Relaxed structures: BaLaCuS2Se

In BaLaCuS2Se, a fraction x of the Se atoms was replaced by Te. Every composition used one cell of 12 atoms with 2 of these sites, and the atoms and the lattice relaxed.

BaLaCuS2Se (Cmcm), relaxed in vdW-DF2 (VASP):
{"group": "Cmcm", "cell": {"a": 4.309, "b": 14.185, "c": 11.333}, "sites": [["Ba", "4c", 0, 0.2424, 0.75], ["Cu", "4c", 0, 0.4674, 0.25], ["La", "4a", 0, 0, 0], ["S", "8f", 0, 0.3698, 0.0766], ["Se", "4c", 0, 0.0796, 0.25]]}

BaLaCuS2Se (Cmcm), relaxed in PBEsol+D3 (SIESTA):
{"group": "Cmcm", "cell": {"a": 4.127, "b": 13.337, "c": 10.881}, "sites": [["Ba", "4c", 0, 0.2437, 0.75], ["Cu", "4c", 0, 0.467, 0.25], ["La", "4a", 0, 0, 0], ["S", "8f", 0, 0.3649, 0.0766], ["Se", "4c", 0, 0.0764, 0.25]]}

Ba2La2Cu2S4TeSe (Amm2), unstable to distortion according to a learned potential, relaxed in PBEsol (our DFT code):
{"group": "Amm2", "cell": {"a": 11.25, "b": 4.159, "c": 13.881}, "sites": [["Ba", "2a", 0, 0, 0.7639], ["Ba", "2b", 0.5, 0, 0.2242], ["Cu", "2a", 0, 0, 0.4781], ["Cu", "2b", 0.5, 0, 0.5282], ["La", "4c", 0.2425, 0, 0.0022], ["S", "4c", 0.1617, 0, 0.3768], ["S", "4c", 0.3313, 0, 0.6246], ["Se", "2a", 0, 0, 0.0835], ["Te", "2b", 0.5, 0, 0.9146]]}

Ba2La2Cu2S4TeSe (Amm2), unstable to distortion according to a learned potential, relaxed in r2SCAN (our DFT code):
{"group": "Amm2", "cell": {"a": 11.412, "b": 4.22, "c": 14.095}, "sites": [["Ba", "2a", 0, 0, 0.7635], ["Ba", "2b", 0.5, 0, 0.2249], ["Cu", "2a", 0, 0, 0.4766], ["Cu", "2b", 0.5, 0, 0.5286], ["La", "4c", 0.2424, 0, 0.0023], ["S", "4c", 0.1619, 0, 0.3776], ["S", "4c", 0.3312, 0, 0.624], ["Se", "2a", 0, 0, 0.0827], ["Te", "2b", 0.5, 0, 0.9159]]}

Ba2La2Cu2S4TeSe (Amm2), unstable to distortion according to a learned potential, relaxed in vdW-DF2 (VASP):
{"group": "Amm2", "cell": {"a": 11.623, "b": 4.332, "c": 14.505}, "sites": [["Ba", "2a", 0, 0, 0.7639], ["Ba", "2b", 0.5, 0, 0.2242], ["Cu", "2a", 0, 0, 0.4736], ["Cu", "2b", 0.5, 0, 0.5282], ["La", "4c", 0.2419, 0, 0.003], ["S", "4c", 0.1658, 0, 0.3769], ["S", "4c", 0.3273, 0, 0.6252], ["Se", "2a", 0, 0, 0.087], ["Te", "2b", 0.5, 0, 0.9127]]}

Ba2La2Cu2S4TeSe (Amm2), unstable to distortion according to a learned potential, relaxed in PBEsol+D3 (SIESTA):
{"group": "Amm2", "cell": {"a": 11.131, "b": 4.156, "c": 13.645}, "sites": [["Ba", "2a", 0, 0, 0.7621], ["Ba", "2b", 0.5, 0, 0.2255], ["Cu", "2a", 0, 0, 0.4739], ["Cu", "2b", 0.5, 0, 0.533], ["La", "4c", 0.2425, 0, 0.0019], ["S", "4c", 0.1661, 0, 0.3716], ["S", "4c", 0.3264, 0, 0.63], ["Se", "2a", 0, 0, 0.0833], ["Te", "2b", 0.5, 0, 0.9152]]}

BaLaCuS2Te (Cmcm), unstable to distortion according to a learned potential, relaxed in HSE06 (our DFT code):
{"group": "Cmcm", "cell": {"a": 4.235, "b": 14.521, "c": 11.66}, "sites": [["Ba", "4c", 0, 0.2165, 0.75], ["Cu", "4c", 0, 0.482, 0.25], ["La", "4a", 0, 0, 0], ["S", "8f", 0, 0.3845, 0.0881], ["Te", "4c", 0, 0.0941, 0.25]]}

BaLaCuS2Te (Cmcm), unstable to distortion according to a learned potential, relaxed in r2SCAN (our DFT code):
{"group": "Cmcm", "cell": {"a": 4.242, "b": 14.478, "c": 11.672}, "sites": [["Ba", "4c", 0, 0.2185, 0.75], ["Cu", "4c", 0, 0.4793, 0.25], ["La", "4a", 0, 0, 0], ["S", "8f", 0, 0.3837, 0.0888], ["Te", "4c", 0, 0.0914, 0.25]]}

BaLaCuS2Te (Cmcm), unstable to distortion according to a learned potential, relaxed in PBEsol+D3 (SIESTA):
{"group": "Cmcm", "cell": {"a": 4.173, "b": 14.037, "c": 11.335}, "sites": [["Ba", "4c", 0, 0.2201, 0.75], ["Cu", "4c", 0, 0.4743, 0.25], ["La", "4a", 0, 0, 0], ["S", "8f", 0, 0.3772, 0.0837], ["Te", "4c", 0, 0.0921, 0.25]]}
